Computed properties of NbMo3Se6Te2 (P3m1)

The starting structure is that of MoSe2 (P6_3/mmc), with 1/4 of the Mo replaced by Nb and 1/4 of the Se replaced by Te in one ordered arrangement.

How was it computed?
VASP relaxed the cell in r2SCAN+D3(BJ), with PBE PAW potentials (Se, Nb_sv, Mo_sv, Te), a 450 eV cutoff, Gaussian smearing of 0.1 eV. That geometry also served for the hybrid HSE06+D3(BJ) (VASP). A copy was also relaxed with rev-vdW-DF2 (VASP).

Computing times, on virtual CPUs of a shared AMD EPYC server
Method | k-points | One run
r2SCAN+D3(BJ) (VASP) | 10×10×1 | not given
r2SCAN+D3(BJ) (GPAW) | 10×10×1 | 3.7 min on 8 CPUs
rev-vdW-DF2 (VASP) | 10×10×1 | not given
v2-sregTM (VASP) | 10×10×1 | not given
r2SCAN+rVV10 (VASP) | 10×10×1 | not given
HSE06+D3(BJ) (VASP) | 10×10×1 | not given
One run is the wall time to compute the 12-atom cell from scratch, at fixed geometry with those k-points, plus any analysis of its bands, orbitals and charges, which differs between methods. HSE06+D3(BJ) (VASP) takes its exact exchange from every second k-point along each axis.

HSE06+D3(BJ) tends to make a metal's bands too wide and its moments too large, so a GGA is often nearer to measurement. The density of states is a broadened average over interpolated bands, and can be 20% or more from the value at the Fermi level itself. A review of the runs doubts the density of states, as the average over energy may be far from the value at the Fermi level itself, and can even change the other way.

Where are the atoms?
Trigonal, P3m1 (No. 156), with a = 3.398 Å, c = 26.400 Å
Se 1b (1/3, 2/3, 0.4423), 1b (1/3, 2/3, 0.3191), 1c (2/3, 1/3, 0.0618), 1c (2/3, 1/3, 0.6877), 1b (1/3, 2/3, 0.8053), 1c (2/3, 1/3, 0.5603)
Nb 1b (1/3, 2/3, 0.6241)
Mo 1c (2/3, 1/3, 0.3806), 1b (1/3, 2/3, 0.1228), 1c (2/3, 1/3, 0.8661)
Te 1c (2/3, 1/3, 0.1933), 1b (1/3, 2/3, 0.9367)

What does the calculation predict?
Property | r2SCAN+D3(BJ) | HSE06+D3(BJ) | rev-vdW-DF2
Formation energy (eV/atom) | −0.678 | n/a | −0.605
Volume per atom (Å³) | 22.00 | n/a | 21.97
Density of states within 0.4 eV of E_F (states/eV per atom) | 0.25 | 0.20 | 0.28

It has no band gap in r2SCAN+D3(BJ). It has none in HSE06+D3(BJ) either.